Relaxed structures: AuCu2PSe4

In AuCu2PSe4, a fraction x of the Cu atoms was replaced by Li. Every composition used one cell of 8 atoms with 2 of these sites, and the atoms and the lattice relaxed.

AuCu2PSe4 (I-42m), relaxed in PBEsol+D4 (our DFT code):
{"group": "I-42m", "cell": {"a": 5.617, "c": 10.482}, "sites": [["Au", "2a", 0, 0, 0], ["Cu", "4d", 0, 0.5, 0.25], ["P", "2b", 0, 0, 0.5], ["Se", "8i", 0.2289, 0.2289, 0.631]]}

AuCu2PSe4 (I-42m), relaxed in r2SCAN+SOC (our DFT code):
{"group": "I-42m", "cell": {"a": 5.691, "c": 10.648}, "sites": [["Au", "2a", 0, 0, 0], ["Cu", "4d", 0, 0.5, 0.25], ["P", "2b", 0, 0, 0.5], ["Se", "8i", 0.2265, 0.2265, 0.6291]]}

AuCu2PSe4 (I-42m), relaxed in HSEsol (VASP):
{"group": "I-42m", "cell": {"a": 5.643, "c": 10.543}, "sites": [["Au", "2a", 0, 0, 0], ["Cu", "4d", 0, 0.5, 0.25], ["P", "2b", 0, 0, 0.5], ["Se", "8i", 0.224, 0.224, 0.6277]]}

AuCu2PSe4 (I-42m), relaxed in optB88-vdW (SIESTA):
{"group": "I-42m", "cell": {"a": 5.906, "c": 10.611}, "sites": [["Au", "2a", 0, 0, 0], ["Cu", "4d", 0, 0.5, 0.25], ["P", "2b", 0, 0, 0.5], ["Se", "8i", 0.2266, 0.2266, 0.6313]]}

AuLiCuPSe4 (I-4), relaxed in PBEsol (VASP):
{"group": "I-4", "cell": {"a": 5.707, "c": 10.699}, "sites": [["Au", "2a", 0, 0, 0], ["Cu", "2c", 0, 0.5, 0.25], ["Li", "2d", 0, 0.5, 0.75], ["P", "2b", 0, 0, 0.5], ["Se", "8g", 0.2171, 0.7655, 0.3743]]}

AuLiCuPSe4 (I-4), relaxed in PBEsol+D4 (our DFT code):
{"group": "I-4", "cell": {"a": 5.668, "c": 10.549}, "sites": [["Au", "2a", 0, 0, 0], ["Cu", "2c", 0, 0.5, 0.25], ["Li", "2d", 0, 0.5, 0.75], ["P", "2b", 0, 0, 0.5], ["Se", "8g", 0.2186, 0.7669, 0.373]]}

AuLiCuPSe4 (I-4), relaxed in r2SCAN+SOC (our DFT code):
{"group": "I-4", "cell": {"a": 5.741, "c": 10.768}, "sites": [["Au", "2a", 0, 0, 0], ["Cu", "2c", 0, 0.5, 0.25], ["Li", "2d", 0, 0.5, 0.75], ["P", "2b", 0, 0, 0.5], ["Se", "8g", 0.215, 0.7682, 0.3754]]}

AuLiCuPSe4 (I-4), relaxed in HSEsol (VASP):
{"group": "I-4", "cell": {"a": 5.672, "c": 10.727}, "sites": [["Au", "2a", 0, 0, 0], ["Cu", "2c", 0, 0.5, 0.25], ["Li", "2d", 0, 0.5, 0.75], ["P", "2b", 0, 0, 0.5], ["Se", "8g", 0.2154, 0.7716, 0.3761]]}

AuLiCuPSe4 (I-4), relaxed in optB88-vdW (SIESTA):
{"group": "I-4", "cell": {"a": 5.949, "c": 10.595}, "sites": [["Au", "2a", 0, 0, 0], ["Cu", "2c", 0, 0.5, 0.25], ["Li", "2d", 0, 0.5, 0.75], ["P", "2b", 0, 0, 0.5], ["Se", "8g", 0.2177, 0.7715, 0.3716]]}

AuLi2PSe4 (I-42m), unstable to distortion according to a learned potential, relaxed in PBEsol (VASP):
{"group": "I-42m", "cell": {"a": 5.681, "c": 11.13}, "sites": [["Au", "2a", 0, 0, 0], ["Li", "4d", 0, 0.5, 0.25], ["P", "2b", 0, 0, 0.5], ["Se", "8i", 0.2231, 0.2231, 0.6201]]}

AuLi2PSe4 (I-42m), unstable to distortion according to a learned potential, relaxed in PBEsol+D4 (our DFT code):
{"group": "I-42m", "cell": {"a": 5.651, "c": 10.921}, "sites": [["Au", "2a", 0, 0, 0], ["Li", "4d", 0, 0.5, 0.25], ["P", "2b", 0, 0, 0.5], ["Se", "8i", 0.2232, 0.2232, 0.6221]]}

AuLi2PSe4 (I-42m), unstable to distortion according to a learned potential, relaxed in HSE06 (VASP):
{"group": "I-42m", "cell": {"a": 5.745, "c": 11.133}, "sites": [["Au", "2a", 0, 0, 0], ["Li", "4d", 0, 0.5, 0.25], ["P", "2b", 0, 0, 0.5], ["Se", "8i", 0.2184, 0.2184, 0.6192]]}

AuLi2PSe4 (I-42m), unstable to distortion according to a learned potential, relaxed in HSEsol (VASP):
{"group": "I-42m", "cell": {"a": 5.661, "c": 11.091}, "sites": [["Au", "2a", 0, 0, 0], ["Li", "4d", 0, 0.5, 0.25], ["P", "2b", 0, 0, 0.5], ["Se", "8i", 0.2203, 0.2203, 0.6195]]}

AuLi2PSe4 (I-42m), unstable to distortion according to a learned potential, relaxed in optB88-vdW (SIESTA):
{"group": "I-42m", "cell": {"a": 5.934, "c": 10.806}, "sites": [["Au", "2a", 0, 0, 0], ["Li", "4d", 0, 0.5, 0.25], ["P", "2b", 0, 0, 0.5], ["Se", "8i", 0.2198, 0.2198, 0.6252]]}
